Crystal record: MgSi5 (P-6m2)

This crystal was derived from MgAl5 (P-6m2) by replacing Al by Si.

Method
Structure relaxed by r2SCAN in our DFT code. Relaxed separately: the hybrid HSE06 (our DFT code).

Computing times, on virtual CPUs of a shared Intel Xeon server
Method | k-points | One run
r2SCAN (our DFT code) | 15×15×3 | 40 s on 1 CPU
mBEEF (VASP) | 15×15×3 | not given
r2SCAN+rVV10 (VASP) | 15×15×3 | not given
HSE06 (our DFT code) | 12×12×3 | 90 s on 2 CPUs
One run is the wall time to compute the 6-atom cell from scratch, at fixed geometry with those k-points, plus any analysis of its bands, orbitals and charges, which differs between methods.

A machine-learned potential finds that this structure, once disturbed, distorts and gains at least 102 meV per atom. The plasma energy is the unscreened one, from the bands' slopes on the Fermi surface, which was sampled on a fine grid of its own, and not on the k-mesh. It is not the plasmon's energy, which is shifted by transitions between bands. Among metals that have been measured, Drude fits to optical data mostly come within 10% of such values for simple and noble metals. They are up to about 40% lower for transition metals and their compounds, and lower still for strongly correlated ones. The mean over directions is a root mean square. The product ρλ of resistivity and mean free path follows from the Fermi surface alone, which was sampled on a fine grid of its own, and not on the k-mesh. It assumes one mean free path λ for all electrons, and gives neither ρ nor λ by itself. The smaller it is, the less resistivity a thin film's or wire's surfaces add. As a guide to real films it is rough: among metals that have been measured, fits to resistivity against thickness match it for some, and are larger for most, at times tenfold. The mean over directions is a harmonic one. HSE06 tends to make a metal's bands too wide and its moments too large, so a GGA is often nearer to measurement.

Structure
data_MgSi5
_symmetry_space_group_name_H-M 'P-6m2'
_symmetry_Int_Tables_number 187
_cell_length_a 2.848
_cell_length_b 2.848
_cell_length_c 12.874
_cell_angle_alpha 90
_cell_angle_beta 90
_cell_angle_gamma 120
loop_
_atom_site_label
_atom_site_fract_x
_atom_site_fract_y
_atom_site_fract_z
Mg1 0.6667 0.3333 0
Si1 0 0 0.5
Si2 0.6667 0.3333 0.3386
Si3 0 0 0.1797

Properties
Method | Formation energy (eV/atom) | Volume per atom (Å³) | Drude plasma energy (mean over directions), in eV | Resistivity times mean free path, ρλ (mean over directions), in 10⁻¹⁶ Ω m²
r2SCAN | 0.604 | 15.07 | 12.44 | 5.01
HSE06 | 0.560 | 15.30 | n/a | n/a

It has no band gap in r2SCAN, and the states at the Fermi level are mainly Si p. It has none in HSE06 either. PBEsol+D3 in the program GPAW disagrees on the formation energy, giving 0.288 eV/atom. PBEsol in our DFT code disagrees on the formation energy, giving 0.338 eV/atom. The machine-learned potential MACE-MPA-0 has no result, as it relaxes the crystal to another structure.

Stability
At 0 K, PBEsol in our DFT code finds no imaginary vibration at the zone centre, though HSE06 finds it unstable, with imaginary vibration at the zone centre (down to 59i cm⁻¹). In r2SCAN it is unstable against its elements.